Relaxed structures: ScAl2BN4

In ScAl2BN4, every Al atom was replaced by Ga or In. Each began in the structure of ScAl2BN4, and the atoms and the lattice relaxed within its symmetry.

ScAl2BN4 (R3m), unstable to distortion according to a learned potential, relaxed in HSE06 (VASP):
{"group": "R3m", "cell": {"a": 3.058, "c": 30.299}, "sites": [["Al", "3a", 0, 0, 0.2457], ["Al", "3a", 0, 0, 0.4955], ["B", "3a", 0, 0, 0.758], ["N", "3a", 0, 0, 0.0742], ["N", "3a", 0, 0, 0.3072], ["N", "3a", 0, 0, 0.5573], ["N", "3a", 0, 0, 0.8079], ["Sc", "3a", 0, 0, 0.0042]]}

ScAl2BN4 (R3m), unstable to distortion according to a learned potential, relaxed in PBEsol (Quantum ESPRESSO):
{"group": "R3m", "cell": {"a": 3.055, "c": 30.356}, "sites": [["Al", "3a", 0, 0, 0.246], ["Al", "3a", 0, 0, 0.4955], ["B", "3a", 0, 0, 0.7576], ["N", "3a", 0, 0, 0.074], ["N", "3a", 0, 0, 0.3075], ["N", "3a", 0, 0, 0.5574], ["N", "3a", 0, 0, 0.8076], ["Sc", "3a", 0, 0, 0.0045]]}

ScAl2BN4 (R3m), unstable to distortion according to a learned potential, relaxed in r2SCAN (VASP):
{"group": "R3m", "cell": {"a": 3.063, "c": 30.368}, "sites": [["Al", "3a", 0, 0, 0.2456], ["Al", "3a", 0, 0, 0.4956], ["B", "3a", 0, 0, 0.7581], ["N", "3a", 0, 0, 0.0742], ["N", "3a", 0, 0, 0.3069], ["N", "3a", 0, 0, 0.5573], ["N", "3a", 0, 0, 0.8081], ["Sc", "3a", 0, 0, 0.0042]]}

ScGa2BN4 (R3m), unstable to distortion according to a learned potential, relaxed in HSE06 (VASP):
{"group": "R3m", "cell": {"a": 3.115, "c": 30.675}, "sites": [["B", "3a", 0, 0, 0.2429], ["Ga", "3a", 0, 0, 0.5053], ["Ga", "3a", 0, 0, 0.7532], ["N", "3a", 0, 0, 0.194], ["N", "3a", 0, 0, 0.4426], ["N", "3a", 0, 0, 0.6906], ["N", "3a", 0, 0, 0.9262], ["Sc", "3a", 0, 0, 0.9952]]}

ScGa2BN4 (R3m), unstable to distortion according to a learned potential, relaxed in PBEsol (Quantum ESPRESSO):
{"group": "R3m", "cell": {"a": 3.106, "c": 30.694}, "sites": [["B", "3a", 0, 0, 0.2434], ["Ga", "3a", 0, 0, 0.5053], ["Ga", "3a", 0, 0, 0.7529], ["N", "3a", 0, 0, 0.1943], ["N", "3a", 0, 0, 0.4425], ["N", "3a", 0, 0, 0.6904], ["N", "3a", 0, 0, 0.9263], ["Sc", "3a", 0, 0, 0.995]]}

ScGa2BN4 (R3m), unstable to distortion according to a learned potential, relaxed in r2SCAN (VASP):
{"group": "R3m", "cell": {"a": 3.124, "c": 30.757}, "sites": [["B", "3a", 0, 0, 0.7571], ["Ga", "3a", 0, 0, 0.2469], ["Ga", "3a", 0, 0, 0.4947], ["N", "3a", 0, 0, 0.0738], ["N", "3a", 0, 0, 0.3093], ["N", "3a", 0, 0, 0.5574], ["N", "3a", 0, 0, 0.8059], ["Sc", "3a", 0, 0, 0.0049]]}

ScIn2BN4 (R3m), unstable to distortion according to a learned potential, relaxed in HSE06 (VASP):
{"group": "R3m", "cell": {"a": 3.333, "c": 32.235}, "sites": [["B", "3a", 0, 0, 0.7545], ["In", "3a", 0, 0, 0.2511], ["In", "3a", 0, 0, 0.4917], ["N", "3a", 0, 0, 0.0718], ["N", "3a", 0, 0, 0.3169], ["N", "3a", 0, 0, 0.5572], ["N", "3a", 0, 0, 0.7997], ["Sc", "3a", 0, 0, 0.0072]]}

ScIn2BN4 (R3m), unstable to distortion according to a learned potential, relaxed in PBEsol (Quantum ESPRESSO):
{"group": "R3m", "cell": {"a": 3.316, "c": 32.233}, "sites": [["B", "3a", 0, 0, 0.754], ["In", "3a", 0, 0, 0.2515], ["In", "3a", 0, 0, 0.492], ["N", "3a", 0, 0, 0.0715], ["N", "3a", 0, 0, 0.3172], ["N", "3a", 0, 0, 0.5573], ["N", "3a", 0, 0, 0.7993], ["Sc", "3a", 0, 0, 0.0072]]}

ScIn2BN4 (R3m), unstable to distortion according to a learned potential, relaxed in r2SCAN (VASP):
{"group": "R3m", "cell": {"a": 3.347, "c": 32.33}, "sites": [["B", "3a", 0, 0, 0.7545], ["In", "3a", 0, 0, 0.2512], ["In", "3a", 0, 0, 0.4917], ["N", "3a", 0, 0, 0.0717], ["N", "3a", 0, 0, 0.317], ["N", "3a", 0, 0, 0.5572], ["N", "3a", 0, 0, 0.7995], ["Sc", "3a", 0, 0, 0.0072]]}

ScGa2BN4 (R3m), held on the lattice of ScAl2BN4, relaxed in HSE06 (VASP):
{"group": "R3m", "cell": {"a": 3.058, "c": 30.299}, "sites": [["B", "3a", 0, 0, 0.2433], ["Ga", "3a", 0, 0, 0.5052], ["Ga", "3a", 0, 0, 0.7531], ["N", "3a", 0, 0, 0.1942], ["N", "3a", 0, 0, 0.4427], ["N", "3a", 0, 0, 0.6908], ["N", "3a", 0, 0, 0.926], ["Sc", "3a", 0, 0, 0.9948]]}

ScGa2BN4 (R3m), held on the lattice of ScAl2BN4, relaxed in PBEsol (Quantum ESPRESSO):
{"group": "R3m", "cell": {"a": 3.055, "c": 30.356}, "sites": [["B", "3a", 0, 0, 0.2437], ["Ga", "3a", 0, 0, 0.5052], ["Ga", "3a", 0, 0, 0.7528], ["N", "3a", 0, 0, 0.1945], ["N", "3a", 0, 0, 0.4426], ["N", "3a", 0, 0, 0.6905], ["N", "3a", 0, 0, 0.9262], ["Sc", "3a", 0, 0, 0.9946]]}

ScGa2BN4 (R3m), held on the lattice of ScAl2BN4, relaxed in r2SCAN (VASP):
{"group": "R3m", "cell": {"a": 3.063, "c": 30.368}, "sites": [["B", "3a", 0, 0, 0.2433], ["Ga", "3a", 0, 0, 0.5052], ["Ga", "3a", 0, 0, 0.7531], ["N", "3a", 0, 0, 0.1942], ["N", "3a", 0, 0, 0.4427], ["N", "3a", 0, 0, 0.6909], ["N", "3a", 0, 0, 0.926], ["Sc", "3a", 0, 0, 0.9947]]}
